ZrNbGaC (P3m1)

This crystal was built from TiNbGaC (P-6m2) by replacing Ti by Zr, then rearranging the Zr and Nb atoms into a pattern of space group P3m1.

r2SCAN: meta-GGA DFT (our DFT code), gave the structure
HSE06: hybrid DFT (our DFT code), at the r2SCAN geometry
PBEsol: plane-wave DFT (our DFT code), relaxed for itself
PET-OMat-S: machine-learned potential, relaxed for itself

Computing times, on virtual CPUs of a shared AMD EPYC server
Method | k-points | One run
r2SCAN (our DFT code) | 12×12×1 | 1.9 min on 1 CPU
r2SCAN (VASP) | 12×12×1 | not given
PBEsol (our DFT code) | 12×12×1 | 64 s on 1 CPU
r2SCAN+rVV10 (our DFT code) | 12×12×1 | 70 s on 1 CPU
HSE06 (our DFT code) | 11×11×1 | 2.8 min on 6 CPUs
PET-OMat-S | n/a | under 1 s on 1 CPU
One run is the wall time to compute the 16-atom cell from scratch, at fixed geometry with those k-points, plus any analysis of its bands, orbitals and charges, which differs between methods.

The formation energy's elemental references include diamond-cubic C. HSE06 tends to make a metal's bands too wide and its moments too large, so a GGA is often nearer to measurement. The density of states is a broadened average over interpolated bands, and can be 20% or more from the value at the Fermi level itself.

Method | Formation energy (eV/atom) | Volume per atom (Å³) | Bulk modulus (GPa) | Density of states within 0.4 eV of E_F (states/eV per atom)
r2SCAN | −0.755 | 15.57 | n/a | 0.33
HSE06 | n/a | n/a | n/a | 0.27
PBEsol | −0.718 | 15.23 | n/a | 0.35
PET-OMat-S | −0.668 | 15.82 | 145 | n/a

It has no band gap in r2SCAN, and the states at the Fermi level are mainly Zr d and Nb d. It has none in HSE06 either.

At 0 K, PBEsol finds no imaginary vibration at the zone centre.

The crystal is trigonal (P3m1). Its primitive cell in extended XYZ format, in Å:
16
Lattice="3.2145 0 0 -1.6072 2.7838 0 0 0 27.8357" pbc="T T T"
C 1.607 0.928 3.381
C 1.607 0.928 17.297
C 1.607 0.928 10.613
C 1.607 0.928 24.244
Zr 0 0 4.705
Zr 0 0 18.618
Zr 0 0 9.297
Zr 0 1.856 25.571
Nb 0 0 23.056
Nb 0 1.856 2.188
Nb 0 1.856 16.098
Nb 0 1.856 11.815
Ga 0 0 0.026
Ga 0 0 13.956
Ga 0 1.856 7.003
Ga 0 1.856 20.898